Relaxed structures: CoIr3

Biaxial strain was applied to CoIr3 in the (001) plane. Positive strain is tensile. The atoms and the rest of the lattice relaxed, so that the only stress is the imposed one.

CoIr3 (Pm-3m), relaxed in r2SCAN+rVV10 (VASP):
{"group": "Pm-3m", "cell": {"a": 3.76}, "sites": [["Co", "1a", 0, 0, 0], ["Ir", "3c", 0, 0.5, 0.5]]}

CoIr3 (Pm-3m), relaxed in SCAN+rVV10 (VASP):
{"group": "Pm-3m", "cell": {"a": 3.706}, "sites": [["Co", "1a", 0, 0, 0], ["Ir", "3c", 0, 0.5, 0.5]]}

CoIr3 (Pm-3m), relaxed in vdW-DF-C09 (SIESTA):
{"group": "Pm-3m", "cell": {"a": 3.754}, "sites": [["Co", "1a", 0, 0, 0], ["Ir", "3c", 0, 0.5, 0.5]]}

CoIr3 (Pm-3m), -2.4% biaxial strain in the (001) plane, relaxed in r2SCAN (VASP):
{"group": "P4/mmm", "cell": {"a": 3.677, "c": 3.847}, "sites": [["Co", "1a", 0, 0, 0], ["Ir", "1c", 0.5, 0.5, 0], ["Ir", "2e", 0, 0.5, 0.5]]}

CoIr3 (Pm-3m), -2.4% biaxial strain in the (001) plane, relaxed in PBEsol (VASP):
{"group": "P4/mmm", "cell": {"a": 3.659, "c": 3.829}, "sites": [["Co", "1a", 0, 0, 0], ["Ir", "1c", 0.5, 0.5, 0], ["Ir", "2e", 0, 0.5, 0.5]]}

CoIr3 (Pm-3m), -2.4% biaxial strain in the (001) plane, relaxed in r2SCAN+rVV10 (VASP):
{"group": "P4/mmm", "cell": {"a": 3.67, "c": 3.84}, "sites": [["Co", "1a", 0, 0, 0], ["Ir", "1c", 0.5, 0.5, 0], ["Ir", "2e", 0, 0.5, 0.5]]}

CoIr3 (Pm-3m), -2.4% biaxial strain in the (001) plane, relaxed in SCAN+rVV10 (VASP):
{"group": "P4/mmm", "cell": {"a": 3.617, "c": 3.779}, "sites": [["Co", "1a", 0, 0, 0], ["Ir", "1c", 0.5, 0.5, 0], ["Ir", "2e", 0, 0.5, 0.5]]}

CoIr3 (Pm-3m), -2.4% biaxial strain in the (001) plane, relaxed in vdW-DF-C09 (SIESTA):
{"group": "P4/mmm", "cell": {"a": 3.664, "c": 3.839}, "sites": [["Co", "1a", 0, 0, 0], ["Ir", "1c", 0.5, 0.5, 0], ["Ir", "2e", 0, 0.5, 0.5]]}

CoIr3 (Pm-3m), -1.2% biaxial strain in the (001) plane, relaxed in r2SCAN (VASP):
{"group": "P4/mmm", "cell": {"a": 3.722, "c": 3.807}, "sites": [["Co", "1a", 0, 0, 0], ["Ir", "1c", 0.5, 0.5, 0], ["Ir", "2e", 0, 0.5, 0.5]]}

CoIr3 (Pm-3m), -1.2% biaxial strain in the (001) plane, relaxed in PBEsol (VASP):
{"group": "P4/mmm", "cell": {"a": 3.704, "c": 3.788}, "sites": [["Co", "1a", 0, 0, 0], ["Ir", "1c", 0.5, 0.5, 0], ["Ir", "2e", 0, 0.5, 0.5]]}

CoIr3 (Pm-3m), -1.2% biaxial strain in the (001) plane, relaxed in r2SCAN+rVV10 (VASP):
{"group": "P4/mmm", "cell": {"a": 3.715, "c": 3.8}, "sites": [["Co", "1a", 0, 0, 0], ["Ir", "1c", 0.5, 0.5, 0], ["Ir", "2e", 0, 0.5, 0.5]]}

CoIr3 (Pm-3m), -1.2% biaxial strain in the (001) plane, relaxed in SCAN+rVV10 (VASP):
{"group": "P4/mmm", "cell": {"a": 3.662, "c": 3.741}, "sites": [["Co", "1a", 0, 0, 0], ["Ir", "1c", 0.5, 0.5, 0], ["Ir", "2e", 0, 0.5, 0.5]]}

CoIr3 (Pm-3m), -1.2% biaxial strain in the (001) plane, relaxed in vdW-DF-C09 (SIESTA):
{"group": "P4/mmm", "cell": {"a": 3.709, "c": 3.795}, "sites": [["Co", "1a", 0, 0, 0], ["Ir", "1c", 0.5, 0.5, 0], ["Ir", "2e", 0, 0.5, 0.5]]}

CoIr3 (Pm-3m), +1.2% biaxial strain in the (001) plane, relaxed in r2SCAN (VASP):
{"group": "P4/mmm", "cell": {"a": 3.813, "c": 3.729}, "sites": [["Co", "1a", 0, 0, 0], ["Ir", "1c", 0.5, 0.5, 0], ["Ir", "2e", 0, 0.5, 0.5]]}

CoIr3 (Pm-3m), +1.2% biaxial strain in the (001) plane, relaxed in PBEsol (VASP):
{"group": "P4/mmm", "cell": {"a": 3.794, "c": 3.71}, "sites": [["Co", "1a", 0, 0, 0], ["Ir", "1c", 0.5, 0.5, 0], ["Ir", "2e", 0, 0.5, 0.5]]}

CoIr3 (Pm-3m), +1.2% biaxial strain in the (001) plane, relaxed in r2SCAN+rVV10 (VASP):
{"group": "P4/mmm", "cell": {"a": 3.806, "c": 3.722}, "sites": [["Co", "1a", 0, 0, 0], ["Ir", "1c", 0.5, 0.5, 0], ["Ir", "2e", 0, 0.5, 0.5]]}

CoIr3 (Pm-3m), +1.2% biaxial strain in the (001) plane, relaxed in SCAN+rVV10 (VASP):
{"group": "P4/mmm", "cell": {"a": 3.751, "c": 3.672}, "sites": [["Co", "1a", 0, 0, 0], ["Ir", "1c", 0.5, 0.5, 0], ["Ir", "2e", 0, 0.5, 0.5]]}

CoIr3 (Pm-3m), +1.2% biaxial strain in the (001) plane, relaxed in vdW-DF-C09 (SIESTA):
{"group": "P4/mmm", "cell": {"a": 3.8, "c": 3.711}, "sites": [["Co", "1a", 0, 0, 0], ["Ir", "1c", 0.5, 0.5, 0], ["Ir", "2e", 0, 0.5, 0.5]]}

CoIr3 (Pm-3m), +2.4% biaxial strain in the (001) plane, relaxed in r2SCAN (VASP):
{"group": "P4/mmm", "cell": {"a": 3.858, "c": 3.691}, "sites": [["Co", "1a", 0, 0, 0], ["Ir", "1c", 0.5, 0.5, 0], ["Ir", "2e", 0, 0.5, 0.5]]}

CoIr3 (Pm-3m), +2.4% biaxial strain in the (001) plane, relaxed in PBEsol (VASP):
{"group": "P4/mmm", "cell": {"a": 3.839, "c": 3.673}, "sites": [["Co", "1a", 0, 0, 0], ["Ir", "1c", 0.5, 0.5, 0], ["Ir", "2e", 0, 0.5, 0.5]]}

CoIr3 (Pm-3m), +2.4% biaxial strain in the (001) plane, relaxed in r2SCAN+rVV10 (VASP):
{"group": "P4/mmm", "cell": {"a": 3.851, "c": 3.684}, "sites": [["Co", "1a", 0, 0, 0], ["Ir", "1c", 0.5, 0.5, 0], ["Ir", "2e", 0, 0.5, 0.5]]}

CoIr3 (Pm-3m), +2.4% biaxial strain in the (001) plane, relaxed in SCAN+rVV10 (VASP):
{"group": "P4/mmm", "cell": {"a": 3.795, "c": 3.637}, "sites": [["Co", "1a", 0, 0, 0], ["Ir", "1c", 0.5, 0.5, 0], ["Ir", "2e", 0, 0.5, 0.5]]}

CoIr3 (Pm-3m), +2.4% biaxial strain in the (001) plane, relaxed in vdW-DF-C09 (SIESTA):
{"group": "P4/mmm", "cell": {"a": 3.845, "c": 3.67}, "sites": [["Co", "1a", 0, 0, 0], ["Ir", "1c", 0.5, 0.5, 0], ["Ir", "2e", 0, 0.5, 0.5]]}

CoIr3 (Pm-3m), +2.4% biaxial strain in the (001) plane, other dimensions held, relaxed in r2SCAN (VASP):
{"group": "P4/mmm", "cell": {"a": 3.858, "c": 3.767}, "sites": [["Co", "1a", 0, 0, 0], ["Ir", "1c", 0.5, 0.5, 0], ["Ir", "2e", 0, 0.5, 0.5]]}

CoIr3 (Pm-3m), +2.4% biaxial strain in the (001) plane, other dimensions held, relaxed in PBEsol (VASP):
{"group": "P4/mmm", "cell": {"a": 3.839, "c": 3.749}, "sites": [["Co", "1a", 0, 0, 0], ["Ir", "1c", 0.5, 0.5, 0], ["Ir", "2e", 0, 0.5, 0.5]]}

CoIr3 (Pm-3m), +2.4% biaxial strain in the (001) plane, other dimensions held, relaxed in r2SCAN+rVV10 (VASP):
{"group": "P4/mmm", "cell": {"a": 3.851, "c": 3.76}, "sites": [["Co", "1a", 0, 0, 0], ["Ir", "1c", 0.5, 0.5, 0], ["Ir", "2e", 0, 0.5, 0.5]]}

CoIr3 (Pm-3m), +2.4% biaxial strain in the (001) plane, other dimensions held, relaxed in SCAN+rVV10 (VASP):
{"group": "P4/mmm", "cell": {"a": 3.795, "c": 3.706}, "sites": [["Co", "1a", 0, 0, 0], ["Ir", "1c", 0.5, 0.5, 0], ["Ir", "2e", 0, 0.5, 0.5]]}

CoIr3 (Pm-3m), +2.4% biaxial strain in the (001) plane, other dimensions held, relaxed in vdW-DF-C09 (SIESTA):
{"group": "P4/mmm", "cell": {"a": 3.845, "c": 3.755}, "sites": [["Co", "1a", 0, 0, 0], ["Ir", "1c", 0.5, 0.5, 0], ["Ir", "2e", 0, 0.5, 0.5]]}
